Computed properties of SrVSn2Si2 (Amm2)

SrVSn2Si2 was modelled from SrTiSn2Si2 (Amm2; itself made from YAlGe by substitution) by replacing Ti by V.

How was it computed?
The geometry is from PBEsol (VASP, 500 eV cutoff) under symmetry constraints.

Computing times, on virtual CPUs of a shared server
Method | k-points | One run
PBEsol (VASP) | 5×9×9 | 4 min on 4 CPUs
One run is the wall time to compute the 6-atom cell from scratch, at fixed geometry with those k-points, plus any analysis of its bands, orbitals and charges, which differs between methods.

A machine-learned potential finds that this structure, once disturbed, distorts and gains at least 239 meV per atom. The density of states is a broadened average over interpolated bands, and can be 20% or more from the value at the Fermi level itself. The spins were started parallel, and another order may lie lower.

Where are the atoms?
The crystal is orthorhombic (Amm2). Its primitive cell in POSCAR format:
SrVSn2Si2
1.0
6.5554 0 0
0 1.981 5.1441
0 -1.981 5.1441
Si V Sr Sn
2 1 1 2
Direct
0.5 0.644 0.644
0 0.405 0.405
0.5 0.2955 0.2955
0 0.6934 0.6934
0.7246 0.981 0.981
0.2754 0.981 0.981

What does the calculation predict?
Formation energy (eV/atom): PBEsol gives 0.159
Spin moment per atom (μB): PBEsol gives 0.41
Volume per atom (Å³): PBEsol gives 22.27
Density of states at E_F (states/eV per atom): PBEsol gives 0.64

It has no band gap in PBEsol, and the states at the Fermi level are mainly V d. The machine-learned potential SevenNet-l3i5 has no result, as it relaxes the parent to another structure.

What is known of its stability?
In PBEsol it is unstable against its elements.